Orthorhombic In2Cr2Ga2O9 from first principles

The starting structure is that of Bi2Ga2Al2O9 (Pbam), with Al replaced by Cr, and Bi replaced by In.

Method
VASP relaxed the atoms and the lattice in PBE+U, with PBE PAW potentials (O, Cr_pv, Ga_d, In_d), a 520 eV cutoff, Gaussian smearing of 0.05 eV, U = 3.7 eV on Cr d and 3×3×4 k-points along the computed cell's own vectors. r2SCAN was run once at that geometry, with no U, from the same starting spins. Its potential for Cr has the 3p shell in the core. The spins are collinear and spin–orbit coupling is left out, so no moment has an orbital part. An atom's moment is the part within a sphere round it, so the atoms' moments needn't add up to the cell's. In a test, such moments on V to Ni lay typically 0.2 to 0.4 μB from measured ordered moments. In a test, a search of spin orders like the one below ended with antiparallel spins for three in four known antiferromagnets, and with parallel ones for seven in eight ferromagnets.

Computing times, on virtual CPUs of a shared Intel Xeon server
Method | k-points | Work | Runs | Total CPU time
PBE+U (VASP) | 3×3×4 | 1 cell of 30 atoms, relaxed | 5 | 3.8 h
r2SCAN (VASP) | 3×3×4 | 1 cell of 30 atoms, fixed geometry | 1 | 88 min
A total includes any relaxation, mostly from another method's geometry, and further runs for band edges, spin states, other properties or references, whose cells and meshes can differ.

A machine-learned potential finds that the relaxed structure, once disturbed, distorts and gains about 25 meV per atom or more. In a metal, r2SCAN tends to overstate moments. The PBE+U formation energy is against the pure elements, each relaxed by the same method but with no U on Cr. It includes the fitted corrections of Wang et al. (2021) that the Materials Project uses: −0.687 eV for each O and −1.999 eV for each Cr. In a test on known compounds, such values lay typically 0.05 eV per atom from measured enthalpies, and over 0.18 in one case of ten. It doesn't show whether the crystal is stable against other compounds.

Results
Property | Method and value
Net spin moment of the 30-atom cell | PBE+U gives 11.94 μB, r2SCAN gives 11.94 μB
Formation energy | PBE+U gives −2.046 eV/atom
Volume | PBE+U gives 12.70 Å³ per atom

In PBE+U the state given has parallel spins, and no gap or one of under 0.1 eV. Its spins started with sizes of 4 μB on Cr. The crystal was first relaxed from a start with parallel spins, and two other patterns of signs were then tried at that geometry. The first state is the one given. The nearest other had antiparallel spins that cancel, and lay within 1 meV per atom of Cr of it, above or below. So small a difference leaves the true order open. The relaxation kept the symmetry of the atoms and their starting spins. Any distortions of under 0.02 Å were then averaged out.

Structure
The crystal is orthorhombic, Pbam (No. 55), with a = 7.212 Å, b = 8.646 Å, c = 6.110 Å. These and the sites are of the conventional cell, and the computed one has 30 atoms.

Element | Site | Position | Spin moment in PBE+U (μB) | Spin moment in r2SCAN (μB)
O | 4h | 0.3155, 0.0344, 1/2 | −0.03 | −0.01
O | 8i | 0.0831, 0.2747, 0.2730 | −0.02 | −0.01
O | 4g | 0.3567, 0.0829, 0 | −0.01 | 0.02
O | 2a | 0, 0, 0 | −0.01 | 0.00
Cr | 4f | 0, 1/2, 0.2489 | 2.93 | 2.86
Ga | 4g | 0.1240, 0.1741, 0 | 0.01 | 0.02
In | 4h | 0.3207, 0.2898, 1/2 | 0.02 | 0.03